Relaxed structures: NbTe2

In NbTe2, every Te atom was replaced by S or Se. Each began in the structure of NbTe2, and the atoms and the lattice relaxed within its symmetry.

NbTe2 (C2/m), relaxed in r2SCAN+D3(BJ) (our DFT code):
{"group": "C2/m", "cell": {"a": 14.698, "b": 3.668, "c": 9.401, "beta": 110.38}, "sites": [["Nb", "2a", 0, 0, 0], ["Nb", "4i", 0.1381, 0.5, 0.2893], ["Te", "4i", 0.0041, 0, 0.3078], ["Te", "4i", 0.1486, 0.5, 0.0114], ["Te", "4i", 0.2041, 0.5, 0.6198]]}

NbTe2 (C2/m), relaxed in rVV10 (our DFT code):
{"group": "C2/m", "cell": {"a": 14.966, "b": 3.711, "c": 9.554, "beta": 110.54}, "sites": [["Nb", "2a", 0, 0, 0], ["Nb", "4i", 0.1377, 0.5, 0.2884], ["Te", "4i", 0.0041, 0, 0.3084], ["Te", "4i", 0.1486, 0.5, 0.0111], ["Te", "4i", 0.2041, 0.5, 0.62]]}

NbTe2 (C2/m), relaxed in optB86b-vdW (VASP):
{"group": "C2/m", "cell": {"a": 14.715, "b": 3.647, "c": 9.383, "beta": 110.27}, "sites": [["Nb", "2a", 0, 0, 0], ["Nb", "4i", 0.1373, 0.5, 0.288], ["Te", "4i", 0.0024, 0, 0.3095], ["Te", "4i", 0.1498, 0.5, 0.009], ["Te", "4i", 0.2034, 0.5, 0.6197]]}

NbTe2 (C2/m), relaxed in SCAN+rVV10 (VASP):
{"group": "C2/m", "cell": {"a": 14.752, "b": 3.626, "c": 9.396, "beta": 110.8}, "sites": [["Nb", "2a", 0, 0, 0], ["Nb", "4i", 0.1362, 0.5, 0.2861], ["Te", "4i", 0.0027, 0, 0.3068], ["Te", "4i", 0.1487, 0.5, 0.0102], ["Te", "4i", 0.2054, 0.5, 0.6168]]}

NbTe2 (C2/m), relaxed in HSE06+D3(BJ) (our DFT code):
{"group": "C2/m", "cell": {"a": 14.046, "b": 3.576, "c": 9.033, "beta": 109.03}, "sites": [["Nb", "2a", 0, 0, 0], ["Nb", "4i", 0.1367, 0.5, 0.2877], ["Te", "4i", 0.0015, 0, 0.6872], ["Te", "4i", 0.1532, 0.5, 0.0051], ["Te", "4i", 0.2004, 0.5, 0.6218]]}

NbTe2 (C2/m), relaxed in rev-vdW-DF2 (CP2K):
{"group": "C2/m", "cell": {"a": 14.954, "b": 3.702, "c": 9.531, "beta": 110.93}, "sites": [["Nb", "2a", 0, 0, 0], ["Nb", "4i", 0.1384, 0.5, 0.2899], ["Te", "4i", 0.005, 0, 0.3082], ["Te", "4i", 0.1482, 0.5, 0.0125], ["Te", "4i", 0.2039, 0.5, 0.621]]}

NbS2 (C2/m), relaxed in rev-vdW-DF2 (CP2K):
{"group": "C2/m", "cell": {"a": 5.814, "b": 3.356, "c": 5.816, "beta": 90.0}, "sites": [["Nb", "2a", 0, 0, 0], ["S", "4i", 0.1668, 0.5, 0.2659]]}

NbSe2 (C2/m), relaxed in rev-vdW-DF2 (CP2K):
{"group": "C2/m", "cell": {"a": 6.042, "b": 3.487, "c": 6.279, "beta": 90.1}, "sites": [["Nb", "2a", 0, 0, 0], ["Se", "4i", 0.1671, 0.5, 0.2665]]}
